Orthorhombic Cs2Pb2Cl3Br3 from first principles

The starting structure is that of CsPbCl3 (Pm-3m), with 1/2 of the Cl replaced by Br in one ordered arrangement.

PBEsol: plane-wave DFT (VASP), gave the structure
HSE06@PBE: hybrid DFT (GPAW), at the PBEsol geometry
SevenNet-l3i5: machine-learned potential, relaxed for itself

Computing times, on virtual CPUs of a shared server
Method | k-points | One run
PBEsol (VASP) | 5×3×3 | not given
rSCAN (VASP) | 5×3×3 | not given
HSE06@PBE (GPAW) | 3×2×2 | 2.2 min on 4 CPUs
SevenNet-l3i5 | n/a | under 1 s on 1 CPU
One run is the wall time to compute the 10-atom cell from scratch, at fixed geometry with those k-points, plus any analysis of its bands, orbitals and charges, which differs between methods.

A machine-learned potential finds that this structure, once disturbed, distorts and gains at least 14 meV per atom. The HSE06@PBE k-mesh misses a band edge, which was reached by a step of 0.57 eV along the PBEsol bands. Spin-orbit coupling is left out of the properties listed below, though the crystal holds Pb. The formation energy's elemental references include the Br2 molecule.

data_Cs2Pb2Cl3Br3
_symmetry_space_group_name_H-M 'Pmm2'
_symmetry_Int_Tables_number 25
_cell_length_a 5.744
_cell_length_b 8.089
_cell_length_c 8.191
_cell_angle_alpha 90
_cell_angle_beta 90
_cell_angle_gamma 90
loop_
_atom_site_label
_atom_site_fract_x
_atom_site_fract_y
_atom_site_fract_z
Cl1 0 0 0.5275
Cl2 0.5 0.2373 0.7649
Br1 0.5 0.2598 0.263
Br2 0 0.5 0.9599
Cs1 0 0 0.9591
Cs2 0 0.5 0.4917
Pb1 0.5 0 0.5146
Pb2 0.5 0.5 0.9914

Property | PBEsol | HSE06@PBE | SevenNet-l3i5
Band gap (eV) | 1.69 | 2.36 | n/a
Formation energy (eV/atom) | −1.470 | n/a | −1.476
Volume per atom (Å³) | 38.06 | n/a | 40.68
Harmonic-mean electron mass (m_e) | 0.323 | n/a | n/a

In PBEsol the gap is direct; the valence edge is mainly Br p, Pb s and Cl p; the conduction edge is mainly Pb p.

A sample of this composition has been made, with a cell that fits Pnma (Mastej et al., 2025).

At 0 K, SevenNet-l3i5 finds it unstable, with imaginary vibration at the zone centre (down to 30i cm⁻¹).